Relaxed structures: Mg2Cd3S5

One point defect at a time was put into Mg2Cd3S5: Cd-on-Mg antisite; S vacancy (next to 3 Cd and 1 Mg); Cd vacancy (site 1 of 2). The perfect cell has 30 atoms. Its lattice was held, and the atoms relaxed.

Mg2Cd3S5 (Imm2), relaxed in r2SCAN:
{"group": "Imm2", "cell": {"a": 4.095, "b": 20.475, "c": 5.785}, "sites": [["Cd", "2b", 0, 0.5, 0.0022], ["Cd", "4d", 0, 0.1035, 0.0013], ["Mg", "4d", 0, 0.2981, 0.9984], ["S", "2a", 0, 0, 0.2428], ["S", "4d", 0, 0.204, 0.2619], ["S", "4d", 0, 0.3961, 0.241]]}

Mg2Cd3S5 (Imm2), relaxed in PBEsol:
{"group": "Imm2", "cell": {"a": 4.075, "b": 20.312, "c": 5.752}, "sites": [["Cd", "2b", 0, 0.5, 0.0015], ["Cd", "4d", 0, 0.1029, 0.0009], ["Mg", "4d", 0, 0.2986, 0.9978], ["S", "2a", 0, 0, 0.2445], ["S", "4d", 0, 0.2034, 0.2599], ["S", "4d", 0, 0.3968, 0.2433]]}

Mg2Cd3S5 (Imm2), relaxed in r2SCAN+D3(BJ):
{"group": "Imm2", "cell": {"a": 4.074, "b": 20.373, "c": 5.754}, "sites": [["Cd", "2b", 0, 0.5, 0.0023], ["Cd", "4d", 0, 0.1036, 0.0014], ["Mg", "4d", 0, 0.2981, 0.9982], ["S", "2a", 0, 0, 0.2424], ["S", "4d", 0, 0.2041, 0.2623], ["S", "4d", 0, 0.396, 0.2408]]}

A neutral Cd-on-Mg antisite in Mg2Cd3S5 (Imm2), 30-atom cell, relaxed in r2SCAN:
30
Lattice="-4.0954 0 -5.7852 -8.1908 0 5.7852 2.0477 10.2377 2.8926" pbc="T T T"
Cd -6.152 2.101 -2.885
Cd -2.055 2.104 -2.898
Mg -2.054 6.12 -2.88
S -4.098 6.061 -1.516
S -8.198 2.124 -1.385
S -4.097 2.125 -1.394
S -4.096 10.236 -1.406
Mg -8.177 4.134 0.006
Mg -4.109 4.132 0.002
Cd -0.001 4.14 0.015
Cd -4.092 8.12 -0.01
Cd -0.002 8.143 -0.003
S -10.174 4.177 1.426
S -6.14 4.177 1.379
S -2.114 4.174 1.426
S -10.243 0.005 1.479
S -6.138 8.116 1.489
S -2.048 8.108 1.497
Cd -6.127 2.111 2.868
Mg -6.129 6.113 2.889
Mg -2.055 6.116 2.915
Cd -6.144 10.233 2.883
Cd -2.045 10.234 2.877
S -8.184 6.137 4.227
S -4.1 6.065 4.278
S -8.181 2.063 4.351
S -4.091 10.229 4.371
Cd -4.097 8.122 5.782
S -6.148 8.105 7.274
Cd -6.145 10.216 8.67

A neutral Cd-on-Mg antisite in Mg2Cd3S5 (Imm2), 30-atom cell, relaxed in PBEsol:
30
Lattice="-4.075 0 -5.752 -8.15 0 5.752 2.0375 10.156 2.876" pbc="T T T"
Cd -6.118 2.076 -2.868
Cd -2.045 2.081 -2.879
Mg -2.047 6.078 -2.861
Cd -2.04 10.14 -2.88
S -4.077 6.026 -1.493
S -8.156 2.091 -1.393
S -4.076 2.092 -1.398
S -4.075 10.154 -1.406
Mg -8.14 4.09 0.009
Mg -4.084 4.089 0.006
Cd -0.001 4.103 0.012
Cd -4.072 8.066 -0.006
Cd -0.002 8.089 -0.001
S -10.138 4.132 1.419
S -6.11 4.128 1.382
S -2.088 4.128 1.421
S -10.19 0.007 1.461
S -6.109 8.063 1.469
S -2.037 8.059 1.476
Cd -6.1 2.082 2.856
Mg -6.1 6.069 2.877
Mg -2.041 6.075 2.899
Cd -6.113 10.151 2.869
Cd -2.035 10.152 2.867
S -8.145 6.093 4.219
S -8.143 2.046 4.321
S -4.077 6.026 4.262
S -4.072 10.146 4.338
Cd -4.076 8.064 5.75
S -6.116 8.058 7.221

A neutral Cd-on-Mg antisite in Mg2Cd3S5 (Imm2), 30-atom cell, relaxed in r2SCAN+D3(BJ):
30
Lattice="-4.0744 0 -5.7542 -8.1488 0 5.7542 2.0372 10.1866 2.8771" pbc="T T T"
Cd -6.121 2.092 -2.869
Cd -2.045 2.097 -2.882
Mg -2.044 6.089 -2.863
S -4.077 6.028 -1.51
S -8.157 2.115 -1.376
S -4.076 2.116 -1.385
S -4.075 10.185 -1.396
Mg -8.134 4.114 0.007
Mg -4.088 4.112 0.002
Cd -0.001 4.121 0.016
Cd -4.071 8.076 -0.012
Cd -0.003 8.101 -0.003
S -10.121 4.159 1.417
S -6.109 4.159 1.37
S -2.105 4.155 1.418
S -10.19 0.006 1.473
S -6.106 8.074 1.481
S -2.038 8.065 1.49
Cd -6.094 2.103 2.85
Mg -6.097 6.082 2.874
Mg -2.045 6.085 2.901
Cd -6.113 10.182 2.867
Cd -2.034 10.182 2.861
S -8.142 6.106 4.201
S -8.139 2.053 4.328
S -4.079 6.033 4.253
S -4.07 10.177 4.349
Cd -4.076 8.078 5.751
S -6.117 8.063 7.237
Cd -6.114 10.165 8.623

A neutral S vacancy (next to 3 Cd and 1 Mg) in Mg2Cd3S5 (Imm2), 30-atom cell, relaxed in r2SCAN:
29
Lattice="-4.0954 0 -5.7852 -8.1908 0 5.7852 2.0477 10.2377 2.8926" pbc="T T T"
Cd -6.101 2.052 -2.98
Mg -1.985 5.862 -2.626
S -8.169 2.171 -1.456
S -4.102 6.082 -1.494
S -3.971 10.181 -1.542
S -4.094 2.099 -1.4
Cd -8.218 0.039 -0.046
Mg -4.109 4.11 0.017
Mg 0.008 4.1 0.03
Mg -8.175 4.195 -0.045
Cd -4.086 8.181 0.027
S -10.207 4.19 1.403
S -6.156 4.232 1.379
S -2.056 4.2 1.396
S -1.925 8.122 1.445
S -6.269 8.161 1.414
S -6.186 0.01 1.489
Cd -10.257 2.002 2.822
Cd -6.174 2.151 2.867
Mg -6.146 6.19 2.889
Mg -2.088 6.171 2.925
Cd -2.053 10.194 2.922
S -4.152 6.23 4.346
S -8.279 10.141 4.269
S -8.219 2.064 4.386
S -8.115 6.151 4.4
Cd -7.76 8.28 6.023
Cd -4.547 8.271 6.017
Cd -6.129 9.846 8.261

A neutral S vacancy (next to 3 Cd and 1 Mg) in Mg2Cd3S5 (Imm2), 30-atom cell, relaxed in PBEsol:
29
Lattice="-4.075 0 -5.752 -8.15 0 5.752 2.0375 10.156 2.876" pbc="T T T"
Cd -6.068 2.024 -2.964
Mg -1.973 5.896 -2.653
S -8.125 2.131 -1.461
S -4.079 6.048 -1.48
S -3.948 10.095 -1.546
S -4.075 2.06 -1.403
Cd -8.177 0.035 -0.036
Mg -8.136 4.147 -0.041
Mg -4.083 4.068 0.013
Mg 0.003 4.056 0.025
Cd -4.068 8.121 0.025
S -10.159 4.15 1.404
S -6.123 4.186 1.382
S -2.046 4.156 1.401
S -6.237 8.111 1.396
S -1.918 8.07 1.424
S -6.157 0.001 1.48
Cd -10.207 1.99 2.809
Cd -6.14 2.122 2.852
Mg -6.113 6.15 2.878
Mg -2.082 6.131 2.916
Cd -2.044 10.107 2.912
S -8.237 10.061 4.243
S -8.176 2.018 4.348
S -4.135 6.197 4.345
S -8.074 6.122 4.389
Cd -7.732 8.217 5.984
Cd -4.523 8.21 5.994
Cd -6.095 9.755 8.216

A neutral S vacancy (next to 3 Cd and 1 Mg) in Mg2Cd3S5 (Imm2), 30-atom cell, relaxed in r2SCAN+D3(BJ):
29
Lattice="-4.0744 0 -5.7542 -8.1488 0 5.7542 2.0372 10.1866 2.8771" pbc="T T T"
Cd -6.067 2.043 -2.969
Mg -1.974 5.877 -2.642
S -4.078 6.056 -1.494
S -3.945 10.129 -1.538
S -4.073 2.088 -1.39
S -8.124 2.159 -1.448
Cd -8.176 0.038 -0.043
Mg -4.084 4.094 0.012
Mg 0.004 4.079 0.022
Mg -8.133 4.174 -0.046
Cd -4.066 8.14 0.028
S -10.156 4.175 1.391
S -6.123 4.212 1.37
S -2.046 4.184 1.388
S -6.241 8.119 1.404
S -1.911 8.081 1.434
Cd -10.205 1.997 2.805
Cd -6.143 2.14 2.852
Mg -2.08 6.143 2.912
Mg -6.113 6.16 2.874
Cd -2.046 10.141 2.91
S -4.131 6.204 4.326
S -8.239 10.083 4.254
S -8.178 2.041 4.369
S -8.076 6.127 4.373
S -4.119 10.185 4.369
Cd -7.709 8.228 6.002
Cd -4.539 8.218 6.004
Cd -6.092 9.775 8.219

A neutral Cd vacancy (site 1 of 2) in Mg2Cd3S5 (Imm2), 30-atom cell, spin-polarized, relaxed in r2SCAN:
29
Lattice="-4.0954 0 -5.7852 -8.1908 0 5.7852 2.0477 10.2377 2.8926" pbc="T T T"
S -6.094 0 -4.349
Cd -6.122 2.092 -2.945
Mg -2.05 6.131 -2.878
S -4.101 6.054 -1.509
S -8.18 2.12 -1.424
S -4.101 2.129 -1.404
Cd -4.074 8.146 -0.052
Cd -8.223 0 -0.025
Cd -4.055 0 -0.026
Mg -8.186 4.13 0.005
Mg -4.1 4.126 0.015
Mg -0.002 4.106 0.015
S -10.229 4.174 1.391
S -6.148 4.159 1.393
S -2.053 4.184 1.383
S -10.259 0 1.472
S -6.14 0 1.468
S -6.132 8.117 1.468
S -2.054 8.108 1.488
Cd -10.213 2.094 2.907
Cd -6.196 2.096 2.927
Mg -6.138 6.107 2.898
Mg -2.052 6.112 2.908
S -8.182 6.064 4.284
S -4.1 6.079 4.286
S -8.206 2.085 4.425
Cd -8.165 8.144 5.8
Cd -4.148 8.142 5.819
S -6.159 8.152 7.318

A neutral Cd vacancy (site 1 of 2) in Mg2Cd3S5 (Imm2), 30-atom cell, spin-polarized, relaxed in PBEsol (doubtful):
29
Lattice="-4.075 0 -5.752 -8.15 0 5.752 2.0375 10.156 2.876" pbc="T T T"
Cd -6.095 2.027 -2.947
S -4.076 6.03 -1.491
S -8.137 2.069 -1.424
S -4.078 2.081 -1.421
Cd -4.058 8.129 -0.071
Cd -8.208 0 0.033
Cd -4.02 0 0.009
Mg -8.146 4.082 0.013
Mg -4.075 4.079 0.008
S -10.289 0 1.404
S -1.936 0 1.366
S -10.184 4.112 1.402
S -6.114 4.104 1.407
S -2.039 4.126 1.385
S -6.111 0 1.464
S -6.1 8.087 1.452
S -2.04 8.075 1.455
Cd -10.13 2.025 2.88
Cd -6.181 2.067 2.939
Mg -10.189 6.125 2.858
Mg -6.109 6.074 2.889
Mg -2.038 6.077 2.884
S -8.147 6.044 4.278
S -4.076 6.052 4.283
S -8.168 1.955 4.429
Mg -8.151 4.031 5.734
Cd -8.093 8.131 5.756
Cd -4.143 8.089 5.815
S -6.131 8.201 7.305

A neutral Cd vacancy (site 1 of 2) in Mg2Cd3S5 (Imm2), 30-atom cell, spin-polarized, relaxed in r2SCAN+D3(BJ):
29
Lattice="-4.0744 0 -5.7542 -8.1488 0 5.7542 2.0372 10.1866 2.8771" pbc="T T T"
S -5.988 0 -4.385
Cd -6.087 2.047 -2.947
Mg -2.037 6.112 -2.86
S -4.079 6.03 -1.496
S -8.129 2.104 -1.415
S -4.082 2.115 -1.393
Cd -4.049 8.139 -0.07
Cd -8.205 0 -0.002
Cd -4.015 0 -0.005
Mg -8.141 4.106 0.01
Mg -4.077 4.108 0.019
Mg 0 4.075 0.017
S -10.29 0 1.403
S -10.174 4.149 1.394
S -6.115 4.135 1.396
S -2.041 4.156 1.381
S -6.109 0 1.463
S -6.092 8.083 1.462
S -2.044 8.071 1.484
Cd -10.166 2.048 2.876
Cd -6.167 2.081 2.925
Mg -6.104 6.081 2.887
Mg -2.04 6.079 2.896
S -8.136 6.037 4.271
S -4.078 6.052 4.273
S -8.174 2.038 4.418
Cd -8.129 8.139 5.753
Cd -4.129 8.106 5.802
S -6.137 8.149 7.295
